Trigonal Ca3ZnTaNbO9 from first principles

This crystal was derived from Sr3ZnTa2O9 (P-3m1) by replacing 50% of the Ta by Nb in an ordered pattern, then replacing Sr by Ca.

How was it computed?
The geometry is from HSE06 (VASP, 520 eV cutoff) under symmetry constraints. Values from r2SCAN (VASP) and the machine-learned potential MACE-MPA-0 follow a separate relaxation.

Computing times, on virtual CPUs of a shared AMD EPYC server
Method | k-points | One run
HSE06 (VASP) | 2×2×2 | 5.6 min on 6 CPUs
r2SCAN (VASP) | 5×5×4 | 4.3 min on 2 CPUs
mTASK (VASP) | 5×5×4 | 19 min on 2 CPUs
DD-PBE0 (VASP) | 3×3×2 | 4.6 min on 16 CPUs
G0W0@r2SCAN (VASP) | 3×3×2 | 8.9 min on 16 CPUs
evGW0@r2SCAN (VASP) | 2×2×2 | 7.6 min on 12 CPUs
MACE-MPA-0 | n/a | under 1 s on 1 CPU
One run is the wall time to compute the 15-atom cell from scratch, at fixed geometry with those k-points, plus any analysis of its bands, orbitals and charges, which differs between methods. One run of DD-PBE0 (VASP) leaves out the run for its permittivity. Semilocal runs correct the energies, forces and stresses of HSE06 (VASP) for a coarse k-mesh, and a single run's time leaves them out.

A machine-learned potential finds that this structure, once disturbed, distorts and gains at least 49 meV per atom. The HSE06 k-mesh is coarse, which can put its gap about 0.1 eV off.

Where are the atoms?
The crystal is trigonal (P3m1). Its primitive cell in fractional coordinates:
a, b, c = 5.587, 5.587, 7.035 Å; α, β, γ = 90°, 90°, 120°
O 0.4953 0.9906 0.0172
O 0.0094 0.5047 0.0172
O 0.4953 0.5047 0.0172
O 0.1651 0.8349 0.6923
O 0.8254 0.1746 0.3427
O 0.1651 0.3302 0.6923
O 0.8254 0.6507 0.3427
O 0.6698 0.8349 0.6923
O 0.3493 0.1746 0.3427
Zn 0 0 0.4926
Ca 0 0 0.9537
Ca 0.3333 0.6667 0.2907
Ca 0.6667 0.3333 0.6105
Nb 0.3333 0.6667 0.821
Ta 0.6667 0.3333 0.1747

What is known of its stability?
At 0 K, MACE-MPA-0 finds it unstable, with imaginary vibration at the zone centre (down to 196i cm⁻¹).

What does the calculation predict?
Method | Band gap (eV) | Formation energy (eV/atom) | Volume per atom (Å³) | Harmonic-mean electron mass (m_e)
HSE06 | 4.79 | −2.819 | 12.68 | n/a
r2SCAN | 3.54 | −2.984 | 12.67 | 1.853
MACE-MPA-0 | n/a | −2.809 | 13.22 | n/a

In HSE06 the gap is indirect; the valence edge is mainly O p; the conduction edge is mainly Nb d and Ta d. The self-consistent evGW0@r2SCAN in the program VASP gives a band gap of 5.41 eV.